Relaxed structures: SiO2

In SiO2, every O atom was replaced by S or Se. Each began in the structure of SiO2, and the atoms and the lattice relaxed within its symmetry.

SiO2 (C2/m), relaxed in PBEsol (VASP):
{"group": "C2/m", "cell": {"a": 12.922, "b": 2.683, "c": 4.283, "beta": 92.34}, "sites": [["O", "4i", 0.0635, 0.5, 0.8168], ["O", "4i", 0.0977, 0, 0.3149], ["O", "4i", 0.2265, 0, 0.7125], ["Si", "2a", 0, 0, 0], ["Si", "4i", 0.1588, 0.5, 0.5258]]}

SiO2 (C2/m), relaxed in SOGGA (VASP):
{"group": "C2/m", "cell": {"a": 12.901, "b": 2.679, "c": 4.277, "beta": 92.33}, "sites": [["O", "4i", 0.0636, 0.5, 0.8166], ["O", "4i", 0.0977, 0, 0.3147], ["O", "4i", 0.2267, 0, 0.7134], ["Si", "2a", 0, 0, 0], ["Si", "4i", 0.1589, 0.5, 0.5256]]}

SiS2 (C2/m), unstable to distortion according to a learned potential, relaxed in PBEsol (VASP):
{"group": "C2/m", "cell": {"a": 15.939, "b": 3.297, "c": 5.802, "beta": 95.29}, "sites": [["S", "4i", 0.0818, 0.5, 0.8775], ["S", "4i", 0.0837, 0, 0.3663], ["S", "4i", 0.2383, 0, 0.7329], ["Si", "2a", 0, 0, 0], ["Si", "4i", 0.163, 0.5, 0.5298]]}

SiS2 (C2/m), unstable to distortion according to a learned potential, relaxed in SOGGA (VASP):
{"group": "C2/m", "cell": {"a": 15.83, "b": 3.29, "c": 5.747, "beta": 95.3}, "sites": [["S", "4i", 0.0827, 0.5, 0.878], ["S", "4i", 0.0832, 0, 0.3661], ["S", "4i", 0.2389, 0, 0.7349], ["Si", "2a", 0, 0, 0], ["Si", "4i", 0.1628, 0.5, 0.532]]}

SiS2 (C2/m), unstable to distortion according to a learned potential, relaxed in r2SCAN (GPAW) (doubtful: it relaxed to a cell whose proportions differ from the given one's by over 8%):
{"group": "C2/m", "cell": {"a": 16.88, "b": 3.222, "c": 6.403, "beta": 98.76}, "sites": [["S", "4i", 0.0745, 0.5, 0.8904], ["S", "4i", 0.0863, 0, 0.3781], ["S", "4i", 0.2368, 0, 0.7168], ["Si", "2a", 0, 0, 0], ["Si", "4i", 0.1694, 0.5, 0.4957]]}

SiSe2 (C2/m), unstable to distortion according to a learned potential, relaxed in PBEsol (VASP):
{"group": "C2/m", "cell": {"a": 17.002, "b": 3.523, "c": 6.161, "beta": 95.71}, "sites": [["Se", "4i", 0.0813, 0, 0.3694], ["Se", "4i", 0.0848, 0.5, 0.8821], ["Se", "4i", 0.2398, 0, 0.7391], ["Si", "2a", 0, 0, 0], ["Si", "4i", 0.1642, 0.5, 0.5287]]}

SiSe2 (C2/m), unstable to distortion according to a learned potential, relaxed in SOGGA (VASP):
{"group": "C2/m", "cell": {"a": 16.895, "b": 3.512, "c": 6.091, "beta": 95.64}, "sites": [["Se", "4i", 0.0811, 0, 0.3696], ["Se", "4i", 0.0856, 0.5, 0.8828], ["Se", "4i", 0.2403, 0, 0.7415], ["Si", "2a", 0, 0, 0], ["Si", "4i", 0.1641, 0.5, 0.5313]]}
